Orthorhombic K4BiAsO5 from first principles

K4BiAsO5 was modelled from K4Sb2O5 (Amm2) by replacing 50% of the Sb by Bi in an ordered pattern, then replacing Sb by As.

PBE: plane-wave DFT (GPAW), gave the structure
MACE-MPA-0: machine-learned potential, relaxed for itself
rev-vdW-DF2: plane-wave DFT (VASP), relaxed for itself

Computing times, on virtual CPUs of a shared server
Method | k-points | One run
PBE (GPAW) | 6×4×6 | 4.1 min on 8 CPUs
rev-vdW-DF2 (VASP) | 6×4×6 | not given
SCAN (VASP) | 6×4×6 | not given
MACE-MPA-0 | n/a | under 1 s on 1 CPU
One run is the wall time to compute the 11-atom cell from scratch, at fixed geometry with those k-points, plus any analysis of its bands, orbitals and charges, which differs between methods.

The crystal is orthorhombic (Amm2). Its primitive cell in extended XYZ format, in Å:
11
Lattice="0 0 -4.1754 0 6.3923 0 9.3328 0 2.0877" pbc="T T T"
O 2.974 4.711 -2.088
O 6.537 5.002 0
O 2.974 1.681 -2.088
O 6.537 1.39 0
O 0.825 3.196 0
K 7.525 3.196 -2.088
K 1.907 0 0
K 4.315 3.196 0
K 4.912 0 -2.088
Bi 1.57 3.196 -2.088
As 7.602 0 0

Bi has 4 O at 2.07 to 2.22 Å.

At 0 K, local-orbital PBEsol+D3 in the program SIESTA finds it unstable, with imaginary vibration at the zone centre (down to 62i cm⁻¹).

Property | PBE | MACE-MPA-0 | rev-vdW-DF2
Formation energy (eV/atom) | −1.341 | −1.494 | −1.488
Volume per atom (Å³) | 22.65 | 22.52 | 21.44
Highest TO phonon at Γ (cm⁻¹) | n/a | 751 | n/a

It has no band gap in PBE.